Computed properties of V2Ni3Pd3 (Pmmm)

V2Ni3Pd3 was modelled from VNi3 (I4/mmm) by making a 1 + 1 superlattice of Ni and Pd (100) planes.

VASP relaxed the cell in r2SCAN, with PBE PAW potentials (V_sv, Ni, Pd), a 500 eV cutoff, Gaussian smearing of 0.1 eV. That geometry also served for BEEF-vdW (VASP). A copy was also relaxed with PBEsol (VASP) and the machine-learned potential PET-OMat-S.

Computing times, on virtual CPUs of a shared Intel Xeon server
Method | k-points | One run
r2SCAN (VASP) | 10×10×5 | not given
r2SCAN (GPAW) | 10×10×5 | 28 min on 8 CPUs
PBEsol (VASP) | 10×10×5 | not given
BEEF-vdW (VASP) | 10×10×5 | not given
PET-OMat-S | n/a | under 1 s on 1 CPU
PBEsol+DMFT (w2dynamics) | 10×10×4 | not given
One run is the wall time to compute the 8-atom cell from scratch, at fixed geometry with those k-points, plus any analysis of its bands, orbitals and charges, which differs between methods. DMFT's k-points and times are for primitive cells, which can have fewer atoms, and one run covers its bands and all the iterations of its loop.

r2SCAN tends to overstate a metal's moments. BEEF-vdW is a GGA with nonlocal correlation for dispersion forces, fitted with surface chemistry in mind. The density of states is a broadened average over interpolated bands, and can be 20% or more from the value at the Fermi level itself. The spins were started parallel, and another order may lie lower.

data_V2Ni3Pd3
_symmetry_space_group_name_H-M 'Pmmm'
_symmetry_Int_Tables_number 47
_cell_length_a 3.633
_cell_length_b 3.712
_cell_length_c 7.561
_cell_angle_alpha 90
_cell_angle_beta 90
_cell_angle_gamma 90
loop_
_atom_site_label
_atom_site_fract_x
_atom_site_fract_y
_atom_site_fract_z
V1 0 0 0
V2 0.5 0.5 0.5
Pd1 0 0 0.5
Ni1 0.5 0.5 0
Pd2 0 0.5 0.2393
Ni2 0.5 0 0.2339

Property | r2SCAN | PBEsol | PET-OMat-S | BEEF-vdW
Formation energy (eV/atom) | −0.197 | −0.230 | −0.204 | n/a
Spin moment per atom (μB) | 0.13 | 0.03 | n/a | 0.06
Volume per atom (Å³) | 12.75 | 12.45 | 12.98 | n/a
Bulk modulus (GPa) | n/a | n/a | 191 | n/a
Density of states within 0.4 eV of E_F (states/eV per atom) | 0.86 | 0.92 | n/a | 0.95

It has no band gap in r2SCAN, and the states at the Fermi level are mainly V d and Ni d. Dynamical mean-field theory (PBEsol+DMFT in w2dynamics; U = 8.5 eV and J = 0.93 eV on Ni d; U = 5.1 eV and J = 0.7 eV on Pd d; U = 4.9 eV and J = 0.64 eV on V d) describes the paramagnet at 600 K. Such results depend on U and J. The paramagnet is a Fermi liquid. It has a mass enhancement of 1.7 and unscreened d moments of up to 1.0 μB.

At 0 K, PET-OMat-S finds no imaginary vibration in a supercell of 32 atoms.